Crystal record: Y3AgAuIn (I4/mmm)

Y3AgAuIn was built from Y3Ag2In (P4/mmm) by replacing 50% of the Ag by Au in an ordered pattern.

How was it computed?
The geometry is from r2SCAN (our DFT code, 500 eV cutoff) under symmetry constraints. Values from the hybrid HSE06 (our DFT code), PBEsol (our DFT code) and the machine-learned potential SevenNet-0 follow a separate relaxation.

Computing times, on virtual CPUs of a shared AMD EPYC server
Method | k-points | One run
r2SCAN (our DFT code) | 6×6×6 | 1.7 min on 1 CPU
PBEsol (our DFT code) | 6×6×6 | 54 s on 1 CPU
LAK (VASP) | 6×6×6 | not given
HSE06 (our DFT code) | 6×6×6 | 48 s on 12 CPUs
HSEsol (our DFT code) | 6×6×6 | 58 s on 12 CPUs
SevenNet-0 | n/a | under 1 s on 1 CPU
One run is the wall time to compute the 12-atom cell from scratch, at fixed geometry with those k-points, plus any analysis of its bands, orbitals and charges, which differs between methods.

HSE06 tends to make a metal's bands too wide and its moments too large, so a GGA is often nearer to measurement. The density of states is a broadened average over interpolated bands, and can be 20% or more from the value at the Fermi level itself.

Where are the atoms?
The crystal is tetragonal, I4/mmm (No. 139), with a = 5.131 Å, c = 22.282 Å. Its sites are Y 4d (0, 1/2, 1/4), 8g (0, 1/2, 0.0901); Ag 4e (0, 0, 0.3323); Au 4e (0, 0, 0.1699); In 2b (0, 0, 1/2), 2a (0, 0, 0).

What does the calculation predict?
Formation energy (eV/atom): r2SCAN gives −0.646, HSE06 gives −0.635, PBEsol gives −0.598, SevenNet-0 gives −0.590
Volume per atom (Å³): r2SCAN gives 24.44, HSE06 gives 24.64, PBEsol gives 23.61, SevenNet-0 gives 24.90
Bulk modulus (GPa): PBEsol gives 78, SevenNet-0 gives 67
Density of states within 0.4 eV of E_F (states/eV per atom): r2SCAN gives 0.64, HSE06 gives 0.51, PBEsol gives 0.76
Shear modulus (GPa): PBEsol gives 33, SevenNet-0 gives 12
Debye temperature from elasticity (K): PBEsol gives 234, SevenNet-0 gives 143

It has no band gap in r2SCAN. It has none in HSE06 or HSEsol either.

What is known of its stability?
At 0 K, r2SCAN finds no imaginary vibration at the zone centre, though SevenNet-0 finds a vibration that is very soft or unstable. Its r2SCAN energy of mixing from Y3Ag2In and Y3Au2In in the P4/mmm structure is −3 meV/atom.